Crystal record: CuSn2Bi (P21/m)

CuSn2Bi was derived from AgSn2Bi (P21/m) by replacing Ag by Cu.

Structure relaxed by PBEsol in the program GPAW.

Computing times, on virtual CPUs of a shared Intel Xeon server
Method | k-points | One run
PBEsol (GPAW) | 9×4×6 | 2 min on 8 CPUs
r2SCAN (VASP) | 9×4×6 | not given
One run is the wall time to compute the 8-atom cell from scratch, at fixed geometry with those k-points, plus any analysis of its bands, orbitals and charges, which differs between methods.

The density of states is a broadened average over interpolated bands, and can be 20% or more from the value at the Fermi level itself.

data_CuSn2Bi
_symmetry_space_group_name_H-M 'P21/m'
_symmetry_Int_Tables_number 11
_cell_length_a 4.04
_cell_length_b 8.331
_cell_length_c 5.772
_cell_angle_alpha 90
_cell_angle_beta 108.8
_cell_angle_gamma 90
loop_
_atom_site_label
_atom_site_fract_x
_atom_site_fract_y
_atom_site_fract_z
Cu1 0.2296 0.75 0.4579
Sn1 0.3524 0.0463 0.7152
Bi1 0.063 0.25 0.1258

Property | PBEsol
Formation energy (eV/atom) | 0.057
Volume per atom (Å³) | 22.99
Density of states at E_F (states/eV per atom) | 0.50

It has no band gap in PBEsol.

The machine-learned potential PET-OMat-S relaxes the crystal into a higher symmetry, or very nearly so. In PBEsol it is unstable against its elements.